Cubic MgCdIn4O8 from first principles

MgCdIn4O8 was built from ZnIn2O4 (Fd-3m) by replacing Zn by Cd, then replacing 50% of the Cd by Mg in an ordered pattern.

Structure relaxed by PBEsol in our DFT code. Also run on that structure: the hybrid HSE06@PBE (GPAW). Relaxed separately: the machine-learned potential SevenNet-0+D3(BJ).

Computing times, on virtual CPUs of a shared Intel Xeon (Granite Rapids) server
Method | k-points | One run
PBEsol (our DFT code) | 5×5×5 | 65 s on 1 CPU
r2SCAN (our DFT code) | 5×5×5 | 20 s on 1 CPU
HSE06@PBE (GPAW) | 3×3×3 | not given
SevenNet-0+D3(BJ) | n/a | under 1 s on 1 CPU
One run is the wall time to compute the 14-atom cell from scratch, at fixed geometry with those k-points, plus any analysis of its bands, orbitals and charges, which differs between methods.

Property | Method and value
Band gap (eV) | PBEsol gives 1.41, HSE06@PBE gives 2.93
Formation energy (eV/atom) | PBEsol gives −1.710, SevenNet-0+D3(BJ) gives −1.753
Volume per atom (Å³) | PBEsol gives 13.36, SevenNet-0+D3(BJ) gives 13.66
Bulk modulus (GPa) | PBEsol gives 140, SevenNet-0+D3(BJ) gives 131
Harmonic-mean electron mass (m_e) | PBEsol gives 0.201
Shear modulus (GPa) | PBEsol gives 51, SevenNet-0+D3(BJ) gives 42

In PBEsol the gap is indirect; the valence edge is mainly O p; the conduction edge is mainly In s and O s.

At 0 K, PBEsol finds no imaginary vibration at the zone centre. Its PBEsol energy of mixing from CdIn2O4 and MgIn2O4 in the Fd-3m structure is +8 meV/atom.

The crystal is cubic (F-43m). Its primitive cell in extended XYZ format, in Å:
14
Lattice="0 4.5393 4.5393 4.5393 0 4.5393 4.5393 4.5393 0" pbc="T T T"
O 8.004 8.004 8.004
O 8.004 5.614 5.614
O 5.614 8.004 5.614
O 5.614 5.614 8.004
O 5.788 5.788 3.291
O 5.788 3.291 5.788
O 3.291 3.291 3.291
O 3.291 5.788 5.788
Mg 6.809 6.809 6.809
Cd 4.539 4.539 4.539
In 3.411 3.411 1.128
In 3.411 1.128 3.411
In 1.128 3.411 3.411
In 1.128 1.128 1.128